Computed properties of Cs6ZnSnSe6 (Cm)

Cs6ZnSnSe6 was modelled from Cs6ZnSnS6 (Cm; itself made from Rb3InS3 by substitution) by replacing S by Se.

The geometry is from PBEsol (VASP, 450 eV cutoff) under symmetry constraints. Single-point runs followed with the hybrid PBE0@PBE (GPAW). Values from the machine-learned potential PET-OMat-S+D3(BJ) follow a separate relaxation.

Computing times, on virtual CPUs of a shared server
Method | k-points | One run
PBEsol (VASP) | 4×4×3 | not given
PBE0@PBE (GPAW) | 2×2×2 | 3.4 min on 4 CPUs
PET-OMat-S+D3(BJ) | n/a | under 1 s on 1 CPU
One run is the wall time to compute the 14-atom cell from scratch, at fixed geometry with those k-points, plus any analysis of its bands, orbitals and charges, which differs between methods.

The crystal is monoclinic (Cm). Its primitive cell in POSCAR format:
Cs6ZnSnSe6
1.0
1.1443 -7.0826 4.6182
1.1443 7.0826 4.6182
-8.4541 0 0.0333
Se Zn Sn Cs
6 1 1 6
Direct
0.6511 0.9383 0.2797
0.3959 0.3959 0.1582
0.6014 0.6014 0.8357
0.352 0.0641 0.7201
0.0641 0.352 0.7201
0.9383 0.6511 0.2797
0.3232 0.3232 0.8358
0.6611 0.6611 0.1465
0.2467 0.7433 0.991
0.3245 0.6763 0.5094
0.8997 0.8997 0.6616
0.6763 0.3245 0.5094
0.7433 0.2467 0.991
0.1225 0.1225 0.3616

Property | Method and value
Band gap (eV) | PBEsol gives 1.49, PBE0@PBE gives 3.21
Formation energy (eV/atom) | PBEsol gives −1.027, PET-OMat-S+D3(BJ) gives −1.039
Volume per atom (Å³) | PBEsol gives 39.54, PET-OMat-S+D3(BJ) gives 40.25
Bulk modulus (GPa) | PET-OMat-S+D3(BJ) gives 15
Harmonic-mean electron mass (m_e) | PBEsol gives 0.388

In PBEsol the gap is direct; the valence edge is mainly Se p.

At 0 K, PET-OMat-S+D3(BJ) finds no imaginary vibration at the zone centre.